Relaxed structures: AuBe

Films of AuBe with (001) faces were cut to different thicknesses. Each has the bulk's composition, and bare surfaces. The in-plane lattice was held at the bulk's, and all atoms relaxed.

The (001) surface of AuBe (P213), 4.7 Å film, relaxed in PBEsol (GPAW):
8
Lattice="4.6784 0 0 0 4.6784 0 0 0 16.2322" pbc="T T F"
Au 0.831 1.399 6.744
Au 3.848 3.739 6.744
Be 3.122 1.447 7.18
Be 1.556 3.784 7.18
Be 0.783 0.892 9.052
Be 3.895 3.233 9.052
Au 3.17 0.94 9.488
Au 1.509 3.278 9.488

The (001) surface of AuBe (P213), 7.0 Å film, relaxed in PBEsol (GPAW):
12
Lattice="4.6784 0 0 0 4.6784 0 0 0 18.5611" pbc="T T F"
Au 3.892 3.929 6.623
Be 3.042 1.744 6.746
Au 0.75 1.552 7.253
Be 1.584 3.909 7.267
Be 4.012 3.018 8.876
Au 3.069 0.785 8.952
Au 1.609 3.124 9.609
Be 0.667 0.678 9.685
Be 3.095 1.57 11.294
Au 3.928 3.891 11.308
Be 1.636 4.083 11.815
Au 0.786 1.59 11.938

The (001) surface of AuBe (P213), 9.3 Å film, relaxed in PBEsol (GPAW):
16
Lattice="4.6784 0 0 0 4.6784 0 0 0 20.89" pbc="T T F"
Au 3.909 3.944 6.607
Be 3.043 1.785 6.754
Au 0.754 1.58 7.28
Be 1.59 3.915 7.319
Au 3.075 0.765 8.914
Be 4.014 3.022 8.867
Be 0.709 0.711 9.655
Au 1.621 3.105 9.683
Be 3.048 1.629 11.235
Au 3.96 3.912 11.207
Au 0.736 1.574 11.976
Be 1.675 3.995 12.023
Au 3.093 0.759 13.61
Be 3.929 3.103 13.571
Be 0.703 0.554 14.136
Au 1.569 3.073 14.283
